Computed properties of TaZrWSi6 (Fmm2)

This crystal was built from TaNbWSi6 (Fmm2; itself made from WSi2 by substitution) by replacing Nb by Zr.

Method
r2SCAN: meta-GGA DFT (our DFT code), gave the structure
PBEsol: plane-wave DFT (our DFT code), relaxed for itself
PET-MAD-S 1.6: machine-learned potential, relaxed for itself

Computing times, on virtual CPUs of a shared AMD EPYC server
Method | k-points | One run
r2SCAN (our DFT code) | 8×8×8 | 1.9 min on 1 CPU
PBEsol (our DFT code) | 8×8×8 | 76 s on 1 CPU
rSCAN (VASP) | 8×8×8 | not given
v2-sregTM (VASP) | 8×8×8 | not given
HSE06 (our DFT code) | 8×8×8 | 66 s on 8 CPUs
HSE12s (our DFT code) | 8×8×8 | 1.9 min on 8 CPUs
PET-MAD-S 1.6 | n/a | under 1 s on 1 CPU
One run is the wall time to compute the 9-atom cell from scratch, at fixed geometry with those k-points, plus any analysis of its bands, orbitals and charges, which differs between methods.

The resistivity is only the part that phonons cause in a perfect, ordered crystal, by the Boltzmann equation with harmonic phonons and no thermal expansion. In tests, half of 74 compounds measured 1.1 to 2 times r2SCAN's value, or 1.2 to 2.1 times PBEsol's, in part from their defects. A quarter measured more, carbides often several times as much, and a few about a third less than was computed. Spin-orbit coupling is left out, and can matter with Ta or W: in tests with Ta, W, Re, Ir and Pt, leaving it out put the resistivity 4 to 36% low. The mean over directions is the inverse of the mean conductivity, and is near a polycrystal's value.

Structure
The crystal is orthorhombic (Fmm2). Its primitive cell in extended XYZ format, in Å:
9
Lattice="2.3273 4.0974 0 -2.3273 4.0974 0 2.3273 0 6.9638" pbc="T T T"
Si 0 5.474 0.046
Si 0 2.72 0.046
Si 0 5.475 4.561
Si 0 2.72 4.561
Si 2.327 5.477 2.36
Si 2.327 2.718 2.36
Zr 0 4.097 6.935
Ta 2.327 4.097 4.669
W 0 4.097 2.318

Properties
Property | r2SCAN | PBEsol | PET-MAD-S 1.6
Formation energy (eV/atom) | −0.310 | −0.462 | −0.310
Volume per atom (Å³) | 14.76 | 14.60 | 14.64
Resistivity from phonons at 300 K (mean over directions), in μΩ cm | 23.8 | 22.2 | n/a
Bulk modulus (GPa) | n/a | 182 | 153

It has no band gap in r2SCAN. It has none in HSE06 or HSE12s either.

Stability
At 0 K, r2SCAN finds no imaginary vibration in a supercell of 576 atoms.